Relaxed structures: ZrN

In ZrN, one Zr atom in 18 was replaced by Ti, Nb or Bi. All runs used one cell of 36 atoms, in which the atoms and the lattice relaxed.

Ti substituting for Zr in ZrN (P63/mmc), 1 in 18, relaxed in r2SCAN (VASP):
{"group": "R3m", "cell": {"a": 9.521, "c": 16.431}, "sites": [["N", "9b", 0.1087, 0.2175, 0.7211], ["N", "9b", 0.1089, 0.2177, 0.5567], ["N", "9b", 0.1105, 0.5553, 0.0556], ["N", "9b", 0.1107, 0.5553, 0.7221], ["N", "9b", 0.1108, 0.5554, 0.889], ["N", "9b", 0.1108, 0.5554, 0.5554], ["Ti", "3a", 0, 0, 0.6389], ["Zr", "3a", 0, 0, 0.3057], ["Zr", "3a", 0, 0, 0.972], ["Zr", "9b", 0.2214, 0.1107, 0.805], ["Zr", "9b", 0.2214, 0.1107, 0.4729], ["Zr", "9b", 0.2221, 0.4442, 0.8055], ["Zr", "18c", 0.0003, 0.3314, 0.6389]]}

Ti substituting for Zr in ZrN (P63/mmc), 1 in 18, relaxed in PBEsol (VASP):
{"group": "R3m", "cell": {"a": 9.453, "c": 16.293}, "sites": [["N", "9b", 0.1085, 0.2171, 0.0543], ["N", "9b", 0.1087, 0.2174, 0.8902], ["N", "9b", 0.1106, 0.5553, 0.389], ["N", "9b", 0.1107, 0.5553, 0.0554], ["N", "9b", 0.1108, 0.5554, 0.8887], ["N", "9b", 0.1109, 0.5555, 0.2223], ["Ti", "3a", 0, 0, 0.9722], ["Zr", "3a", 0, 0, 0.3053], ["Zr", "3a", 0, 0, 0.6391], ["Zr", "9b", 0.2214, 0.1107, 0.8063], ["Zr", "9b", 0.2216, 0.1108, 0.1384], ["Zr", "9b", 0.222, 0.4441, 0.1387], ["Zr", "18c", 0.0001, 0.3314, 0.9722]]}

Nb substituting for Zr in ZrN (P63/mmc), 1 in 18, relaxed in r2SCAN (VASP):
{"group": "R3m", "cell": {"a": 9.525, "c": 16.469}, "sites": [["N", "9b", 0.109, 0.218, 0.7216], ["N", "9b", 0.1091, 0.2183, 0.5563], ["N", "9b", 0.1105, 0.5553, 0.0555], ["N", "9b", 0.1106, 0.5553, 0.5556], ["N", "9b", 0.111, 0.5555, 0.7222], ["N", "9b", 0.1111, 0.5555, 0.8888], ["Nb", "3a", 0, 0, 0.6388], ["Zr", "3a", 0, 0, 0.3053], ["Zr", "3a", 0, 0, 0.9725], ["Zr", "9b", 0.2219, 0.111, 0.806], ["Zr", "9b", 0.222, 0.444, 0.8055], ["Zr", "9b", 0.2222, 0.4443, 0.1384], ["Zr", "18c", 0.0023, 0.335, 0.3056]]}

Nb substituting for Zr in ZrN (P63/mmc), 1 in 18, relaxed in PBEsol (VASP):
{"group": "R3m", "cell": {"a": 9.461, "c": 16.32}, "sites": [["N", "9b", 0.1087, 0.2175, 0.0547], ["N", "9b", 0.1089, 0.2179, 0.8899], ["N", "9b", 0.1106, 0.5553, 0.3889], ["N", "9b", 0.1106, 0.5553, 0.8889], ["N", "9b", 0.1109, 0.5555, 0.0555], ["N", "9b", 0.1111, 0.2221, 0.5554], ["Nb", "3a", 0, 0, 0.9722], ["Zr", "3a", 0, 0, 0.3057], ["Zr", "3a", 0, 0, 0.6387], ["Zr", "9b", 0.222, 0.4439, 0.1388], ["Zr", "9b", 0.2222, 0.1111, 0.1394], ["Zr", "9b", 0.2222, 0.4444, 0.4719], ["Zr", "18c", 0.0019, 0.3346, 0.6389]]}

Bi substituting for Zr in ZrN (P63/mmc), 1 in 18, relaxed in r2SCAN (VASP):
{"group": "R3m", "cell": {"a": 9.625, "c": 16.566}, "sites": [["Bi", "3a", 0, 0, 0.6383], ["N", "9b", 0.0908, 0.5454, 0.3929], ["N", "9b", 0.092, 0.546, 0.2177], ["N", "9b", 0.108, 0.554, 0.8894], ["N", "9b", 0.1091, 0.5546, 0.0547], ["N", "9b", 0.1102, 0.5551, 0.556], ["N", "9b", 0.1104, 0.5552, 0.7228], ["Zr", "3a", 0, 0, 0.3055], ["Zr", "3a", 0, 0, 0.9726], ["Zr", "9b", 0.2174, 0.1087, 0.1406], ["Zr", "9b", 0.2175, 0.1088, 0.8048], ["Zr", "9b", 0.22, 0.11, 0.4713], ["Zr", "18c", 0.0018, 0.3349, 0.6388]]}

Bi substituting for Zr in ZrN (P63/mmc), 1 in 18, relaxed in PBEsol (VASP):
{"group": "R3m", "cell": {"a": 9.558, "c": 16.425}, "sites": [["Bi", "3a", 0, 0, 0.9717], ["N", "9b", 0.0922, 0.5461, 0.726], ["N", "9b", 0.0937, 0.5468, 0.5512], ["N", "9b", 0.1087, 0.5543, 0.2229], ["N", "9b", 0.1097, 0.5548, 0.3881], ["N", "9b", 0.1107, 0.5554, 0.8892], ["N", "9b", 0.1108, 0.5554, 0.0561], ["Zr", "3a", 0, 0, 0.3058], ["Zr", "3a", 0, 0, 0.6392], ["Zr", "9b", 0.2181, 0.109, 0.474], ["Zr", "9b", 0.2186, 0.1093, 0.138], ["Zr", "9b", 0.2213, 0.1107, 0.8047], ["Zr", "18c", 0.0018, 0.3351, 0.9722]]}
